Relaxed structures from a DFT study of interstitial Co in GeTe (R3m)

They can include metastable forms and reference structures, such as a clean host or a free molecule. Learned potentials proposed many of the starting structures, and made any amorphous part.

A periodic cell (CoGe50Te50, charge -1), relaxed in r2SCAN+rVV10:
101
Lattice="10.4285 -6.0209 -7.205 0 12.0418 -7.205 10.4285 6.0209 7.205" pbc="T T T"
Ge 12.641 7.259 -11.022
Ge 10.453 3.614 -10.867
Ge 8.393 7.147 -10.847
Co 14.678 8.483 -10.808
Te 10.45 -1.123 -9.415
Te 8.382 2.484 -9.409
Te 12.552 2.508 -9.426
Te 6.269 6.074 -9.41
Te 14.638 6.135 -9.405
Te 4.206 9.676 -9.438
Te 8.397 9.704 -9.414
Te 12.591 9.698 -9.405
Te 16.684 9.703 -9.389
Te 10.428 6.085 -9.342
Ge 10.465 1.173 -7.306
Ge 8.464 4.838 -7.342
Ge 12.544 4.782 -7.279
Ge 14.632 8.342 -7.264
Ge 6.302 8.383 -7.302
Ge 10.487 8.387 -7.302
Te 2.139 10.905 -5.853
Te 6.271 10.907 -5.852
Te 10.458 -3.537 -5.808
Te 8.394 0.078 -5.807
Te 12.543 0.08 -5.823
Te 6.309 3.7 -5.789
Te 10.47 3.696 -5.81
Te 14.634 3.685 -5.809
Te 4.207 7.312 -5.81
Te 8.396 7.315 -5.82
Te 12.534 7.285 -5.777
Te 16.724 7.282 -5.783
Te 10.451 10.918 -5.796
Te 14.63 10.906 -5.772
Te 18.81 10.916 -5.803
Ge 14.652 -1.255 -3.855
Ge 6.247 13.269 -3.851
Ge 4.212 2.391 -3.755
Ge 10.505 -1.271 -3.701
Ge 6.306 -1.248 -3.683
Ge 8.392 2.359 -3.697
Ge 2.122 5.988 -3.694
Ge 6.298 5.99 -3.69
Ge 10.472 5.996 -3.702
Ge 14.637 5.972 -3.669
Ge 18.807 5.996 -3.701
Ge 4.215 9.607 -3.717
Ge 8.399 9.634 -3.66
Ge 12.557 9.584 -3.671
Ge 16.721 9.582 -3.678
Ge 14.637 13.166 -3.715
Ge 12.585 2.386 -3.649
Ge 16.693 2.389 -3.647
Ge 10.462 13.17 -3.642
Te 2.119 1.286 -2.229
Te 6.292 1.284 -2.232
Te 10.48 1.271 -2.21
Te 18.789 1.275 -2.205
Te 4.204 4.907 -2.223
Te 8.387 4.895 -2.212
Te 12.535 4.907 -2.198
Te 16.727 4.911 -2.199
Te 6.287 8.53 -2.218
Te 10.455 8.507 -2.199
Te 14.635 8.489 -2.192
Te 12.567 12.093 -2.201
Te 10.444 15.725 -2.204
Te 14.634 1.316 -2.144
Te 8.405 12.112 -2.143
Ge 4.212 -0.118 -0.191
Ge 6.384 3.615 -0.16
Ge 8.392 -0.046 -0.1
Ge 16.71 -0.03 -0.051
Ge 14.644 3.541 -0.123
Ge 2.037 3.616 -0.145
Ge 10.478 3.566 -0.092
Ge 18.801 3.566 -0.09
Ge 4.215 7.196 -0.101
Ge 8.396 7.195 -0.104
Ge 6.314 10.8 -0.074
Ge 10.397 10.856 -0.127
Ge 8.355 14.404 -0.104
Ge 12.547 14.408 -0.089
Ge 12.558 -0.029 -0.047
Ge 12.558 7.216 -0.046
Ge 16.723 7.218 -0.039
Ge 14.644 10.772 -0.044
Te 4.208 2.439 1.161
Te 8.372 2.486 1.392
Te 12.554 2.482 1.386
Te 16.713 2.481 1.392
Te 6.303 6.099 1.377
Te 10.454 6.096 1.397
Te 14.635 6.108 1.414
Te 8.376 9.715 1.399
Te 12.533 9.72 1.409
Te 10.44 13.334 1.386
Ge 8.342 4.75 3.517
Ge 12.546 4.778 3.525
Ge 10.458 8.382 3.508
Ge 10.457 5.969 7.108

A periodic cell (CoGe25Te25, charge -1), relaxed in r2SCAN+rVV10:
51
Lattice="0 0 -10.8076 10.4285 6.0209 -3.6025 0 -12.0418 -3.6025" pbc="T T T"
Te 8.424 -7.147 -16.452
Ge 6.171 -8.469 -14.529
Ge 8.3 -4.749 -14.432
Ge 10.426 -1.218 -14.446
Te 4.21 -9.591 -12.915
Te 0.064 -9.546 -12.867
Te 2.104 -5.95 -12.91
Te 6.264 -5.97 -12.927
Te 4.219 -2.359 -12.933
Te 8.384 -2.359 -12.91
Te 6.274 1.275 -12.888
Ge 2.043 -10.836 -10.864
Ge 4.089 -7.149 -10.867
Ge 6.218 -3.64 -10.89
Ge 4.196 0.026 -10.86
Ge 8.309 -7.227 -10.829
Ge 2.08 -3.603 -10.791
Ge 8.296 0.031 -10.843
Te 0.053 -11.992 -9.297
Te 6.134 -8.472 -9.344
Te 2.111 -8.377 -9.286
Te 0.099 -4.76 -9.265
Te 4.24 -4.774 -9.303
Te 8.393 -4.739 -9.283
Te 2.164 -1.154 -9.272
Te 6.306 -1.19 -9.312
Te 8.378 2.427 -9.322
Ge 0.04 -9.649 -7.253
Ge 6.343 -6.079 -7.308
Ge 2.029 -6.002 -7.29
Ge 10.369 -6.042 -7.267
Ge 6.256 1.145 -7.263
Ge 10.374 1.223 -7.285
Ge 4.149 -9.622 -7.174
Ge 0.026 -2.436 -7.23
Ge 4.145 -2.366 -7.249
Ge 8.333 -2.379 -7.186
Te 0.047 -7.181 -5.732
Te 4.235 -7.207 -5.688
Te 2.131 -3.562 -5.711
Te 6.328 -3.504 -5.654
Te 4.202 0.037 -5.692
Te 8.395 0.079 -5.703
Te 2.11 -10.8 -5.645
Co 8.193 4.684 -4.851
Ge 6.221 -1.232 -3.69
Ge 2.078 -1.125 -3.661
Ge 8.314 2.524 -3.722
Ge 2.093 -8.397 -3.645
Ge 4.157 -4.833 -3.636
Te 0.095 -2.381 -2.086

A periodic cell (CoGe25Te25, charge -3), relaxed in r2SCAN+rVV10:
51
Lattice="0 0 -10.8076 10.4285 6.0209 -3.6025 0 -12.0418 -3.6025" pbc="T T T"
Te 10.379 -3.651 -16.435
Ge 6.278 -8.39 -14.61
Ge 8.495 -4.735 -14.626
Co 4.333 -7.133 -14.213
Te 4.168 -9.622 -12.873
Te 2.094 -6.037 -12.873
Te 8.341 -2.405 -12.916
Te 6.212 1.183 -12.872
Te 10.388 1.205 -12.881
Te 8.341 4.802 -12.925
Te 6.268 -6.021 -12.791
Te 4.17 -2.383 -12.835
Ge 4.26 -7.178 -11.032
Ge 4.194 -0.048 -11.014
Ge 2.104 -10.82 -10.873
Ge 0.032 -7.231 -10.874
Ge 6.236 -3.584 -10.866
Ge 2.145 -3.543 -10.95
Ge 8.414 0.052 -10.943
Te 2.058 -8.452 -9.278
Te 4.149 -4.79 -9.295
Te 8.36 -4.814 -9.312
Te 2.049 -1.229 -9.273
Te 6.222 -1.208 -9.266
Te 10.415 -1.19 -9.306
Te 8.363 2.386 -9.23
Ge 0.059 -9.607 -7.375
Ge 6.337 -5.979 -7.363
Ge 4.217 -2.372 -7.38
Ge 10.401 1.238 -7.415
Ge 2.018 -5.953 -7.323
Ge 0.065 -2.412 -7.349
Ge 8.34 -2.405 -7.31
Ge 6.354 1.213 -7.347
Ge 8.364 4.774 -7.263
Te 4.157 -7.239 -5.908
Te 2.049 -3.649 -5.669
Te 6.249 -3.609 -5.719
Te 0.004 -0.008 -5.713
Te 4.154 -0.041 -5.673
Te 8.307 -0.027 -5.673
Te 6.272 3.578 -5.694
Te 10.409 3.573 -5.663
Ge 4.228 -4.826 -3.803
Ge 8.399 2.42 -3.781
Ge 2.238 -8.345 -3.709
Ge 2.167 -1.177 -3.738
Ge 6.291 -1.153 -3.746
Ge 4.199 2.304 -3.72
Te 2.095 1.177 -2.101
Ge 0.008 -0.024 -0.104

A periodic cell (CoGe25Te25, charge -3), relaxed in r2SCAN+rVV10:
51
Lattice="0 0 -10.8076 10.4285 6.0209 -3.6025 0 -12.0418 -3.6025" pbc="T T T"
Te 10.396 -3.643 -16.467
Te 8.282 -7.251 -16.449
Ge 8.278 -4.786 -14.607
Te 4.153 -9.627 -12.862
Te 2.047 -6.085 -12.875
Te 6.221 -6.035 -12.858
Te 4.116 -2.48 -12.855
Te 8.297 -2.442 -12.864
Te 6.241 1.194 -12.889
Te 10.379 1.157 -12.847
Ge 2.198 -3.671 -11.058
Ge 0.007 -7.214 -10.957
Ge 8.398 -7.172 -11.007
Ge 6.241 -3.638 -11.006
Ge 8.396 0.034 -11.011
Ge 6.318 3.628 -11.012
Ge 4.184 -7.194 -10.907
Ge 4.128 -0.038 -10.828
Ge 10.338 3.559 -10.84
Te 4.131 -4.839 -9.262
Te 8.276 -4.818 -9.274
Te 1.868 -1.333 -9.321
Te 6.261 -1.233 -9.261
Te 10.399 -1.235 -9.254
Te 2.079 -8.409 -9.229
Te 6.205 -8.424 -9.211
Te 8.29 2.375 -9.25
Te 10.371 5.976 -9.22
Co 3.913 -0.167 -8.42
Ge 4.231 -9.509 -7.421
Ge 2.093 -6.099 -7.403
Ge 6.277 -6.03 -7.354
Ge 4.12 -2.358 -7.425
Ge 2.116 1.124 -7.421
Ge 0.022 -9.625 -7.315
Ge 8.386 -2.422 -7.303
Ge 6.133 1.122 -7.334
Te 4.127 -7.248 -5.661
Te 4.152 -0.014 -5.662
Te 10.383 3.584 -5.716
Te 2.001 -10.853 -5.65
Te 2.021 -3.646 -5.621
Te 6.268 -3.639 -5.622
Te 8.324 -0.052 -5.608
Ge 0.008 -11.928 -3.85
Ge 2.061 -8.446 -3.794
Ge 0.081 -4.799 -3.803
Ge 6.405 -1.225 -3.817
Ge 4.195 -4.813 -3.718
Ge 1.93 -1.295 -3.725
Ge 8.251 2.351 -3.64

A periodic cell (CoGe25Te25, charge -2, atomic moments summing to 0.6 μB), relaxed in r2SCAN+rVV10:
51
Lattice="0 0 -10.8076 10.4285 6.0209 -3.6025 0 -12.0418 -3.6025" pbc="T T T"
Ge 6.253 -8.365 -14.606
Ge 8.289 -4.981 -14.578
Ge 10.424 -1.3 -14.363
Te 0.034 -9.62 -12.865
Te 2.14 -5.979 -12.908
Te 4.191 -9.612 -12.818
Te 6.315 -5.971 -12.833
Te 8.436 -2.387 -12.779
Te 4.163 -2.374 -12.726
Te 8.357 4.824 -12.745
Te 6.217 1.16 -12.549
Ge 2.175 -3.571 -11.083
Ge 2.022 -10.83 -11.005
Ge 4.08 -7.315 -10.979
Ge 10.315 -3.678 -10.982
Ge 4.069 -0.074 -10.953
Ge 8.412 -0.062 -10.999
Ge 6.119 -3.662 -10.948
Te 2.211 -8.422 -9.255
Te 6.321 -8.257 -9.323
Te 4.213 -4.81 -9.262
Te 8.422 -4.814 -9.311
Te 2.076 -1.225 -9.171
Te 6.295 -1.222 -9.22
Te 8.405 2.432 -9.219
Te 0.02 -4.833 -9.146
Ge 6.285 1.206 -7.752
Ge 1.929 -6.002 -7.379
Ge 4.156 -2.488 -7.402
Ge 8.233 -2.452 -7.379
Ge 0.01 -2.417 -7.435
Ge 8.34 4.809 -7.442
Ge 6.19 -5.994 -7.158
Te 6.337 -3.524 -5.654
Te 8.538 -0.047 -5.718
Te 0.087 -7.226 -5.632
Te 4.257 -7.181 -5.573
Te 2.153 -3.59 -5.639
Te 0.068 0.019 -5.641
Te 4.147 -0.023 -5.645
Te 10.424 3.594 -5.629
Co 6.386 1.262 -5.473
Ge 6.244 -0.777 -3.937
Ge 4.546 2.164 -3.933
Ge 7.938 2.166 -3.85
Ge 4.074 -4.913 -3.773
Ge 0.004 -4.838 -3.843
Ge 1.988 -8.552 -3.737
Ge 1.937 -1.305 -3.637
Te 2.125 1.154 -1.916
Ge 0.092 0.036 -0.268

A periodic cell (CoGe25Te25, charge -2, atomic moments summing to 0.4 μB), relaxed in r2SCAN+rVV10:
51
Lattice="0 0 -10.8076 10.4285 6.0209 -3.6025 0 -12.0418 -3.6025" pbc="T T T"
Ge 10.335 -1.267 -14.629
Ge 8.312 -4.824 -14.47
Te 6.222 1.186 -12.996
Te 0.069 -9.622 -12.854
Te 2.166 -5.998 -12.861
Te 8.4 -2.383 -12.887
Te 8.393 4.832 -12.854
Te 6.336 -5.974 -12.799
Te 4.238 -2.401 -12.841
Co 8.171 2.266 -11.723
Ge 2.07 -10.836 -10.96
Ge 8.282 -7.136 -10.971
Ge 6.18 -3.688 -10.986
Ge 10.391 -3.701 -10.978
Ge 2.048 -3.593 -11.033
Ge 8.28 0.031 -10.965
Ge 6.276 3.501 -10.963
Ge 4.143 -7.297 -10.911
Ge 4.075 -0.056 -10.852
Ge 10.249 3.483 -10.933
Te 6.265 -8.379 -9.277
Te 0.049 -4.803 -9.27
Te 4.235 -4.781 -9.258
Te 8.415 -4.782 -9.26
Te 2.13 -1.188 -9.26
Te 0.046 -11.997 -9.197
Te 2.116 -8.377 -9.25
Te 6.276 -1.177 -9.191
Te 4.215 2.389 -9.183
Te 8.417 2.436 -9.075
Ge 4.081 -9.575 -7.419
Ge 6.162 -6.086 -7.419
Ge 4.186 -2.42 -7.373
Ge 6.126 1.118 -7.373
Ge 2.081 -6.052 -7.266
Ge 8.274 -2.402 -7.304
Te 4.229 -7.204 -5.675
Te 6.327 -3.619 -5.656
Te 8.405 -0.026 -5.664
Te 2.135 -10.802 -5.642
Te 0.107 -7.191 -5.607
Te 2.157 -3.612 -5.594
Te 4.207 0.011 -5.641
Ge 2.001 -8.468 -3.776
Ge 0.069 -4.925 -3.769
Ge 6.273 -1.305 -3.821
Ge 4.087 -4.808 -3.749
Ge 2.023 -1.25 -3.727
Ge 8.288 2.372 -3.637
Te 0.096 -2.378 -2.063
Ge 0.002 -0.051 -0.221

A periodic cell (CoGe25Te25, atomic moments summing to 1.1 μB), relaxed in r2SCAN+rVV10:
51
Lattice="0 0 -10.8076 10.4285 6.0209 -3.6025 0 -12.0418 -3.6025" pbc="T T T"
Te 8.397 -7.154 -16.48
Ge 8.293 -4.793 -14.476
Ge 10.391 -1.251 -14.503
Te 4.171 -9.619 -12.959
Te 2.079 -5.976 -12.952
Te 6.242 -5.997 -12.973
Te 4.188 -2.387 -12.967
Te 8.357 -2.391 -12.959
Te 6.271 1.244 -12.962
Te 0.013 -9.576 -12.917
Ge 4.062 -7.179 -10.932
Ge 6.184 -3.664 -10.925
Ge 2.066 -3.62 -10.887
Ge 4.134 -0.039 -10.859
Ge 8.304 -0.031 -10.886
Ge 6.187 3.554 -10.918
Ge 10.427 3.559 -10.863
Te 6.114 -8.481 -9.426
Te 0.008 -4.764 -9.371
Te 4.177 -4.79 -9.367
Te 6.275 -1.217 -9.373
Te 8.35 2.39 -9.366
Te 0.023 -12.02 -9.34
Te 2.071 -8.393 -9.343
Te 8.354 -4.811 -9.323
Te 2.119 -1.18 -9.32
Ge 0.017 -9.684 -7.288
Ge 4.132 -9.643 -7.273
Ge 2.071 -6.058 -7.261
Ge 6.312 -6.139 -7.326
Ge 4.133 -2.42 -7.278
Ge 6.226 1.119 -7.326
Ge 2.036 1.173 -7.283
Ge 10.36 1.185 -7.314
Ge 8.306 4.739 -7.255
Ge 8.303 -2.448 -7.227
Te 0.021 -7.207 -5.763
Te 4.173 0.01 -5.753
Te 2.098 -10.807 -5.722
Te 4.192 -7.232 -5.743
Te 2.107 -3.587 -5.74
Te 6.287 -3.549 -5.7
Te 8.348 0.064 -5.735
Co 8.22 4.484 -4.732
Ge 2.054 -8.435 -3.673
Ge 4.147 -4.854 -3.672
Ge 6.217 -1.294 -3.722
Ge 2.069 -1.14 -3.722
Ge 8.296 2.301 -3.675
Ge 10.372 5.983 -3.685
Te 0.081 -2.399 -2.151

A periodic cell (CoGe25Te25, charge -1), relaxed in r2SCAN+rVV10:
51
Lattice="0 0 -10.8076 10.4285 6.0209 -3.6025 0 -12.0418 -3.6025" pbc="T T T"
Te 8.332 -7.192 -16.51
Ge 6.19 -8.433 -14.471
Ge 8.265 -4.824 -14.453
Te 2.067 -6.008 -13.054
Te 4.136 -9.634 -12.952
Te 6.253 1.203 -12.953
Te 0.003 -9.62 -12.942
Te 6.234 -5.995 -12.941
Te 10.406 -5.974 -12.946
Te 4.16 -2.412 -12.943
Te 8.317 -2.392 -12.862
Te 10.265 1.299 -12.775
Ge 6.38 -3.527 -10.981
Ge 10.39 -3.601 -10.865
Ge 8.316 -0.005 -10.867
Ge 8.273 -7.248 -10.81
Ge 3.882 -7.098 -10.781
Ge 2.035 -3.914 -10.784
Ge 4.095 -0.029 -10.806
Ge 10.386 3.611 -10.82
Ge 0.173 -7.093 -10.737
Co 1.96 -6.045 -9.375
Te 6.206 -8.402 -9.304
Te 4.213 -4.766 -9.266
Te 8.312 -4.814 -9.296
Te 2.062 -1.222 -9.298
Te 6.207 -1.199 -9.29
Te 10.4 -1.19 -9.345
Te 8.3 2.427 -9.318
Te 2.062 -8.557 -9.195
Ge 2.027 1.081 -7.354
Ge 6.255 -6.037 -7.285
Ge 4.145 -2.373 -7.29
Ge 8.302 -2.411 -7.253
Ge 10.332 1.249 -7.308
Ge 4.124 -9.636 -7.232
Ge 10.386 -5.999 -7.227
Ge 6.235 1.188 -7.237
Ge 2.086 -5.99 -7.101
Te 6.263 -3.581 -5.76
Te 2.059 -10.84 -5.725
Te 4.199 -7.218 -5.695
Te 2.081 -3.551 -5.689
Te 4.166 0.021 -5.709
Te 8.333 0.04 -5.736
Te 10.393 3.624 -5.743
Ge 2.055 -8.506 -3.71
Ge 4.162 -4.811 -3.673
Ge 2.038 -1.231 -3.659
Ge 8.19 2.436 -3.744
Ge 6.192 -1.244 -3.647

A periodic cell (CoGe25Te25, charge +2, net moment 3 μB), relaxed in HSE06:
51
Lattice="0 0 -10.8076 10.4285 6.0209 -3.6025 0 -12.0418 -3.6025" pbc="T T T"
Ge 8.304 -4.801 -14.446
Ge 10.392 -1.222 -14.445
Ge 8.326 2.249 -14.42
Te 2.065 -6.018 -12.98
Te 6.236 -6.014 -12.982
Te 4.162 -2.404 -12.975
Te 6.257 1.203 -12.97
Te -0.001 -9.6 -12.942
Te 8.351 -2.389 -12.939
Te 8.38 4.83 -12.793
Ge 4.095 -7.192 -10.92
Ge 6.179 -3.651 -10.91
Ge 2.033 -3.619 -10.897
Ge 8.309 -0.077 -10.872
Ge 6.192 3.571 -10.854
Ge 4.144 -0.027 -10.848
Ge 0.073 0.035 -10.721
Te 2.083 -8.422 -9.369
Te 0.007 -4.808 -9.356
Te 4.178 -4.824 -9.359
Te 8.347 -4.793 -9.45
Te 6.253 -1.228 -9.375
Te 8.341 2.38 -9.378
Te 2.118 -1.229 -9.34
Te 4.151 2.392 -9.346
Co 8.267 -7.249 -8.248
Ge 8.316 4.797 -7.547
Ge 0.048 -9.662 -7.312
Ge 8.317 -2.456 -7.296
Ge 6.252 1.108 -7.319
Ge 2.096 1.205 -7.26
Ge 10.358 1.151 -7.307
Ge 2.053 -6.038 -7.235
Ge 6.107 -5.958 -7.22
Ge -0.001 -2.459 -7.239
Ge 4.141 -2.438 -7.24
Te 6.217 3.583 -5.901
Te 0.005 -7.24 -5.77
Te 4.175 -7.229 -5.77
Te 6.27 -3.619 -5.757
Te 0.017 0.006 -5.756
Te 4.181 -0.014 -5.766
Te 8.343 -0.001 -5.76
Te 2.11 -3.622 -5.731
Ge 4.091 -4.815 -3.667
Ge 2.083 -1.157 -3.702
Ge 4.158 2.395 -3.7
Ge 2.052 -8.448 -3.642
Ge 6.227 -1.228 -3.63
Te 0.015 -2.418 -2.237
Te 2.105 1.212 -2.164

A periodic cell (CoGe25Te25, charge +1, net moment 2 μB), relaxed in HSE06:
51
Lattice="0 0 -10.8076 10.4285 6.0209 -3.6025 0 -12.0418 -3.6025" pbc="T T T"
Te 8.381 -7.167 -16.473
Ge 8.31 -4.824 -14.461
Ge 10.394 -1.231 -14.468
Ge 0.06 -11.993 -14.419
Ge 8.322 2.219 -14.438
Te 2.07 -6 -12.979
Te 6.241 -6.01 -12.983
Te 4.18 -2.404 -12.969
Te 8.356 -2.403 -12.956
Te 6.263 1.203 -12.966
Te 0.002 -9.599 -12.933
Ge 4.079 -7.194 -10.932
Ge 6.194 -3.656 -10.896
Ge 2.043 -3.61 -10.884
Ge 8.31 -0.054 -10.865
Ge 6.202 3.581 -10.869
Ge 10.408 3.588 -10.852
Ge 4.137 -0.039 -10.841
Te 6.143 -8.479 -9.481
Te 0.018 -12.028 -9.352
Te 2.078 -8.414 -9.377
Te 0.002 -4.801 -9.359
Te 4.166 -4.812 -9.367
Te 8.357 -4.8 -9.378
Te 6.259 -1.226 -9.377
Te 4.166 2.404 -9.362
Te 8.34 2.386 -9.383
Te 2.105 -1.205 -9.337
Ge 8.312 4.783 -7.362
Ge 0.018 -9.677 -7.282
Ge 4.16 -9.63 -7.286
Ge 4.135 -2.42 -7.261
Ge 8.312 -2.449 -7.271
Ge 6.231 1.138 -7.324
Ge 2.067 1.19 -7.258
Ge 10.364 1.166 -7.31
Ge 2.052 -6.049 -7.236
Ge 6.134 -5.977 -7.218
Te 0.005 -7.234 -5.765
Te 2.099 -3.607 -5.752
Te 4.181 0.005 -5.775
Te 8.336 0.028 -5.757
Te 4.165 -7.221 -5.743
Te 6.267 -3.603 -5.743
Co 8.275 4.599 -4.722
Ge 4.126 -4.829 -3.659
Ge 2.096 -1.153 -3.718
Ge 2.049 -8.434 -3.644
Ge 6.233 -1.251 -3.644
Te 0.09 -2.429 -2.226
Te 2.112 1.218 -2.16

A periodic cell (CoGe25Te25, net moment 1 μB), relaxed in HSE06:
51
Lattice="0 0 -10.8076 10.4285 6.0209 -3.6025 0 -12.0418 -3.6025" pbc="T T T"
Ge 2.074 -8.484 -14.403
Ge 4.162 -4.844 -14.363
Ge 8.31 -4.847 -14.42
Te 0.019 -9.657 -12.924
Te 2.082 -6.044 -12.851
Te 6.272 -6.037 -12.924
Te 4.187 -2.421 -12.921
Te 8.33 -2.435 -12.873
Te 6.272 1.19 -12.939
Te 10.314 1.278 -12.888
Te 8.347 4.814 -12.927
Ge 6.374 -3.569 -10.921
Ge 0.014 -7.24 -10.77
Ge 4.137 -7.242 -10.779
Ge 2.076 -3.671 -10.775
Ge 4.167 -0.031 -10.799
Ge 8.341 -0.014 -10.834
Ge 6.26 3.564 -10.82
Ge 10.42 3.571 -10.832
Co 2.066 -6.033 -9.708
Te 2.116 -8.584 -9.296
Te 4.303 -4.768 -9.313
Te 8.371 -4.823 -9.322
Te 2.106 -1.203 -9.282
Te 6.282 -1.213 -9.317
Te 4.186 2.38 -9.332
Te 8.364 2.391 -9.319
Ge 2.065 1.069 -7.295
Ge 0.006 -9.663 -7.233
Ge 6.243 -6.05 -7.233
Ge 2.091 -6.037 -7.159
Ge 4.16 -2.441 -7.234
Ge 8.316 -2.449 -7.2
Ge 6.257 1.158 -7.206
Ge 10.394 1.188 -7.197
Ge 8.336 4.793 -7.2
Te 0.037 -7.224 -5.744
Te 4.178 -7.238 -5.745
Te 2.097 -3.63 -5.744
Te 6.271 -3.626 -5.709
Te 0.017 -0.011 -5.73
Te 4.189 -0.03 -5.722
Te 8.351 -0.007 -5.719
Te 6.287 3.598 -5.685
Ge 8.232 2.424 -3.694
Ge 6.232 -1.254 -3.613
Ge 2.068 -1.215 -3.611
Ge 4.152 2.385 -3.629
Ge 10.41 6.009 -3.604
Te 0.001 -2.413 -2.126
Te 2.1 1.2 -2.115

A periodic cell (CoGe25Te25, charge -1), relaxed in HSE06:
51
Lattice="0 0 -10.8076 10.4285 6.0209 -3.6025 0 -12.0418 -3.6025" pbc="T T T"
Ge 10.416 -1.197 -14.477
Ge 8.364 -4.831 -14.294
Te 6.258 -6.046 -12.957
Te 6.257 1.205 -12.954
Te 0.052 -9.625 -12.852
Te 2.07 -6.056 -12.908
Te 4.148 -2.429 -12.948
Te 8.367 -2.393 -12.915
Te 8.329 4.649 -12.763
Ge 6.169 -3.595 -10.914
Ge 8.31 -0.062 -10.861
Ge 6.244 3.594 -10.857
Ge 4.153 -7.259 -10.843
Ge 2.084 -3.653 -10.82
Ge 4.113 -0.053 -10.793
Ge 10.402 3.581 -10.822
Te 8.342 -4.842 -9.492
Te 2.118 -8.437 -9.372
Te 4.182 -4.817 -9.359
Te 6.242 -1.236 -9.362
Te 0.014 -4.83 -9.318
Te 2.057 -1.221 -9.293
Te 4.153 2.37 -9.3
Te 8.335 2.359 -9.339
Ge 4.022 -2.396 -7.35
Ge 0.01 -9.651 -7.28
Ge 2.109 1.161 -7.278
Ge 8.334 4.7 -7.312
Ge 2.044 -6.087 -7.23
Ge 10.092 -5.888 -7.176
Ge 8.309 -2.779 -7.173
Ge 6.241 1.19 -7.22
Ge 10.378 1.152 -7.197
Ge 6.503 -5.908 -7.123
Te 0.006 -7.263 -5.751
Co 8.267 -4.902 -5.752
Te 6.287 3.581 -5.754
Te 10.414 3.581 -5.761
Te 4.161 -7.258 -5.66
Te 2.112 -3.654 -5.746
Te 8.342 -0.051 -5.697
Te 0.048 -0.025 -5.71
Te 4.191 -0.022 -5.718
Te 6.14 -3.585 -5.575
Ge 2.242 -8.365 -3.767
Ge 2.034 -1.233 -3.655
Ge 8.296 2.249 -3.744
Ge 4.163 -4.853 -3.649
Ge 6.237 -1.247 -3.622
Ge 4.106 2.372 -3.625
Te 2.077 1.188 -2.144

A periodic cell (CoGe25Te25, charge -2, net moment 1 μB), relaxed in HSE06:
51
Lattice="0 0 -10.8076 10.4285 6.0209 -3.6025 0 -12.0418 -3.6025" pbc="T T T"
Te 10.416 -3.599 -16.546
Ge 8.291 -4.816 -14.485
Ge 10.333 -1.217 -14.468
Ge 6.177 -8.458 -14.405
Te 4.279 -2.331 -13.258
Te 2.107 -6.001 -12.996
Te 6.229 -6.02 -12.986
Te 10.374 -6.008 -12.964
Te 8.292 -2.381 -13.005
Te 6.245 1.169 -13.004
Te 8.329 4.803 -12.984
Te 4.133 -9.654 -12.923
Te 10.391 1.197 -12.881
Ge 4.097 -7.393 -10.987
Ge 8.523 0.117 -11.044
Ge 5.786 -3.361 -10.872
Ge 4.138 -0.51 -10.866
Ge 10.41 3.632 -10.934
Ge 10.349 -3.647 -10.801
Ge 2.462 -3.383 -10.842
Te 2.057 -8.416 -9.382
Co 4.077 -2.452 -9.389
Te 6.25 -8.425 -9.342
Te 8.291 -4.818 -9.32
Te 10.365 -1.218 -9.293
Te 6.349 -1.138 -9.286
Te 8.289 2.382 -9.294
Te 4.054 -5.012 -9.13
Te 1.848 -1.192 -9.132
Ge 10.233 -5.979 -7.384
Ge 8.378 -2.392 -7.387
Ge 6.276 1.247 -7.384
Ge 2.083 -6.023 -7.335
Ge 6.184 -6.027 -7.281
Ge 2.03 1.165 -7.286
Ge 10.399 1.201 -7.336
Ge 8.346 4.785 -7.25
Ge 4.146 -2.412 -7.04
Te 2.058 -10.841 -5.779
Te 4.143 -7.259 -5.758
Te 6.282 -3.601 -5.759
Te 4.182 0.036 -5.762
Te 8.372 0.029 -5.813
Te 2.037 -3.625 -5.73
Ge 6.32 -1.152 -3.897
Ge 4.164 -4.891 -3.753
Ge 2.004 -1.15 -3.753
Ge 4.133 2.381 -3.676
Ge 8.271 2.353 -3.661
Ge 2.047 -8.391 -3.649
Te 0.017 -2.379 -2.189

A periodic cell (CoGe25Te25, charge -3), relaxed in HSE06:
51
Lattice="0 0 -10.8076 10.4285 6.0209 -3.6025 0 -12.0418 -3.6025" pbc="T T T"
Te 10.419 -3.608 -16.435
Te 8.187 -7.226 -16.248
Ge 6.242 -8.424 -14.476
Ge 10.349 -1.326 -14.542
Ge 2.002 -8.448 -14.357
Ge 8.289 -4.849 -14.429
Ge 8.799 2.69 -14.43
Te 2.049 -6.003 -12.933
Te 6.21 -5.986 -12.891
Te 4.126 -2.363 -12.912
Te 8.336 -2.365 -12.918
Te 4.13 -9.641 -12.828
Te 6.231 1.211 -12.797
Te 10.33 1.102 -12.641
Ge 4.356 0.127 -11.01
Ge 2.076 -10.814 -10.882
Ge 8.199 -7.185 -10.921
Ge 10.391 -3.665 -10.859
Ge 1.61 -3.293 -10.916
Ge 0.021 -0.526 -10.904
Ge 8.322 0.017 -10.87
Ge 4.168 -7.258 -10.782
Ge 6.182 -3.641 -10.756
Ge 10.381 3.609 -10.711
Co 0.011 -2.379 -9.402
Te 0.029 -11.987 -9.276
Te 6.257 -8.401 -9.307
Te 8.32 -4.823 -9.329
Te 10.417 -1.229 -9.287
Te 2.093 -8.382 -9.236
Te 4.155 -4.794 -9.231
Te 6.209 -1.203 -9.224
Te 8.2 2.348 -9.184
Te 2.176 -1.131 -9.116
Ge 6.237 1.213 -7.38
Ge 6.09 -5.997 -7.342
Ge 4.17 -2.396 -7.278
Ge 10.373 1.098 -7.319
Ge 2.013 -6.019 -7.224
Ge 8.295 -2.363 -7.18
Te 4.187 -7.22 -5.713
Te 2.127 -3.582 -5.675
Te 4.185 0.029 -5.68
Te 8.35 0.019 -5.707
Te 6.284 -3.597 -5.633
Ge 2.175 -1.13 -3.883
Ge 4.087 -4.79 -3.655
Ge 6.141 -1.224 -3.626
Ge 4.078 2.35 -3.623
Te 0.077 -2.338 -2.412
Te 2.084 1.176 -2.1
